Monoclinic BaAgCl6 from first principles

This crystal was modelled from BaAgF6 (P-1) by replacing F by Cl.

PBEsol: plane-wave DFT (GPAW), gave the structure
HSE06: hybrid DFT (VASP), at the PBEsol geometry
PET-MAD-S 1.6: machine-learned potential, relaxed for itself

Computing times, on virtual CPUs of a shared Intel Xeon server
Method | k-points | One run
PBEsol (GPAW) | 7×7×7 | 3.7 min on 6 CPUs
r2SCAN (VASP) | 7×7×7 | not given
HSE06 (VASP) | 6×6×6 | not given
PET-MAD-S 1.6 | n/a | under 1 s on 1 CPU
One run is the wall time to compute the 8-atom cell from scratch, at fixed geometry with those k-points, plus any analysis of its bands, orbitals and charges, which differs between methods. HSE06 (VASP) takes its exact exchange from every second k-point along each axis.

A machine-learned potential finds that this structure, once disturbed, distorts and gains at least 74 meV per atom. The relaxed crystal lies within 0.1 Å of the higher symmetry R-3m. In a test of crystals so near a higher symmetry, about one in twenty had stopped over 1 meV per atom short of its minimum. HSE06 tends to make a metal's bands too wide and its moments too large, so a GGA is often nearer to measurement. The density of states is a broadened average over interpolated bands, and can be 20% or more from the value at the Fermi level itself.

The crystal is monoclinic (C2/m). Its primitive cell in JSON:
{"lattice_angstrom": [[6.0395, -0.2554, -0.2644], [-1.1202, 5.9088, -0.4334], [-1.1508, -1.1721, 5.8235]], "species": ["Cl", "Cl", "Cl", "Cl", "Cl", "Cl", "Ag", "Ba"], "fractional": [[0.0497, 0.6912, 0.6908], [0.9503, 0.3088, 0.3092], [0.3092, 0.3088, 0.9503], [0.6908, 0.6912, 0.0497], [0.3059, 0.9483, 0.3059], [0.6941, 0.0517, 0.6941], [0.0, 0.0, 0.0], [0.5, 0.5, 0.5]]}

At 0 K, PET-MAD-S 1.6 finds no imaginary vibration in a supercell of 64 atoms.

Method | Formation energy (eV/atom) | Volume per atom (Å³) | Bulk modulus (GPa) | Density of states at E_F (states/eV per atom)
PBEsol | −1.080 | 25.10 | n/a | 0.34
HSE06 | n/a | n/a | n/a | 0.20
PET-MAD-S 1.6 | −1.225 | 26.26 | 29 | n/a

It has no band gap in PBEsol, and the states at the Fermi level are mainly Cl p and Ag d. It has none in HSE06 either.